Computed properties of HfTiZr2S6Se2 (Cm)

This crystal was modelled from HfZrS3Se (Pm; itself made from HfS2 by substitution) by replacing 50% of the Hf by Ti in an ordered pattern.

HSE06+D3: hybrid DFT (VASP), gave the structure
r2SCAN+D3(BJ): meta-GGA DFT (our DFT code), relaxed for itself
MACE-MPA-0+D3(BJ): machine-learned potential, relaxed for itself

Computing times, on virtual CPUs of a shared Intel Xeon server
Method | k-points | One run
HSE06+D3 (VASP) | 2×2×2 | not given
r2SCAN+D3(BJ) (our DFT code) | 4×4×4 | 2.8 min on 1 CPU
r2SCAN (VASP) | 4×4×4 | not given
DD-r2SCANH (our DFT code) | 2×2×2 | 92 s on 1 CPU
MACE-MPA-0+D3(BJ) | n/a | under 1 s on 1 CPU
One run is the wall time to compute the 12-atom cell from scratch, at fixed geometry with those k-points, plus any analysis of its bands, orbitals and charges, which differs between methods. One run of DD-r2SCANH (our DFT code) leaves out the run for its permittivity. Semilocal runs correct the energies, forces and stresses of HSE06+D3 (VASP) for a coarse k-mesh, and a single run's time leaves them out.

The formation energy's elemental references include the S8 molecule. HSE06+D3 (VASP): In tests on layered crystals, this functional mostly had a layer's own lattice within 1%, but put the layers 2 to 3% too far apart. The HSE06+D3 k-mesh is coarse, which can put its gap about 0.1 eV off.

Property | Method and value
Band gap (eV) | HSE06+D3 gives 1.18, r2SCAN+D3(BJ) gives 0.70
Formation energy (eV/atom) | r2SCAN+D3(BJ) gives −1.719, MACE-MPA-0+D3(BJ) gives −1.513
Volume per atom (Å³) | HSE06+D3 gives 22.91, r2SCAN+D3(BJ) gives 22.54, MACE-MPA-0+D3(BJ) gives 21.85
Bulk modulus (GPa) | MACE-MPA-0+D3(BJ) gives 40

In HSE06+D3 the gap is direct in this ordered cell; the valence edge is mainly S p and Se p; the conduction edge is mainly Ti d and Zr d. LDA in the program GPAW disagrees on the band gap, giving 0.33 eV.

At 0 K, HSE06+D3 finds no imaginary vibration at the zone centre.

The crystal is monoclinic, Cm (No. 8), with a = 12.133 Å, b = 7.236 Å, c = 8.708 Å, β = 134.0°. Its sites are S 2a (0.4749, 0, 0.183), 2a (0.9641, 0, 0.170), 4b (0.2109, 0.259, 0.657), 2a (0.5310, 0, 0.830), 2a (0.0246, 0, 0.821); Se 4b (0.2981, 0.257, 0.340); Zr 4b (0.4953, 0.250, 0.997); Ti 2a (0.7502, 0, 0.503); Hf 2a (0.2468, 0, 0.503).